Relaxed structures: BaPdSiGe2

In BaPdSiGe2, every Pd atom was replaced by Cu, Zn or Ag. Each began in the structure of BaPdSiGe2, and the atoms and the lattice relaxed within its symmetry.

BaPdSiGe2 (I4mm), relaxed in LDA (GPAW):
{"group": "I4mm", "cell": {"a": 4.475, "c": 10.001}, "sites": [["Ba", "2a", 0, 0, 0.9993], ["Ge", "4b", 0, 0.5, 0.2535], ["Pd", "2a", 0, 0, 0.639], ["Si", "2a", 0, 0, 0.3944]]}

BaCuSiGe2 (I4mm), relaxed in PBEsol (our DFT code):
{"group": "I4mm", "cell": {"a": 4.447, "c": 9.988}, "sites": [["Ba", "2a", 0, 0, 0.0024], ["Cu", "2a", 0, 0, 0.6367], ["Ge", "4b", 0, 0.5, 0.2538], ["Si", "2a", 0, 0, 0.3931]]}

BaCuSiGe2 (I4mm), relaxed in LDA (GPAW):
{"group": "I4mm", "cell": {"a": 4.421, "c": 9.912}, "sites": [["Ba", "2a", 0, 0, 0.0027], ["Cu", "2a", 0, 0, 0.6371], ["Ge", "4b", 0, 0.5, 0.2534], ["Si", "2a", 0, 0, 0.3931]]}

BaZnSiGe2 (I4mm), relaxed in PBEsol (our DFT code):
{"group": "I4mm", "cell": {"a": 4.639, "c": 9.796}, "sites": [["Ba", "2a", 0, 0, 0.0081], ["Ge", "4b", 0, 0.5, 0.2595], ["Si", "2a", 0, 0, 0.379], ["Zn", "2a", 0, 0, 0.6337]]}

BaZnSiGe2 (I4mm), relaxed in LDA (GPAW):
{"group": "I4mm", "cell": {"a": 4.605, "c": 9.716}, "sites": [["Ba", "2a", 0, 0, 0.0079], ["Ge", "4b", 0, 0.5, 0.2587], ["Si", "2a", 0, 0, 0.38], ["Zn", "2a", 0, 0, 0.6345]]}

BaAgSiGe2 (I4mm), relaxed in PBEsol (our DFT code):
{"group": "I4mm", "cell": {"a": 4.565, "c": 10.298}, "sites": [["Ag", "2a", 0, 0, 0.6314], ["Ba", "2a", 0, 0, 0.0038], ["Ge", "4b", 0, 0.5, 0.2601], ["Si", "2a", 0, 0, 0.3842]]}

BaAgSiGe2 (I4mm), relaxed in LDA (GPAW):
{"group": "I4mm", "cell": {"a": 4.539, "c": 10.177}, "sites": [["Ag", "2a", 0, 0, 0.6327], ["Ba", "2a", 0, 0, 0.0038], ["Ge", "4b", 0, 0.5, 0.2594], ["Si", "2a", 0, 0, 0.3845]]}
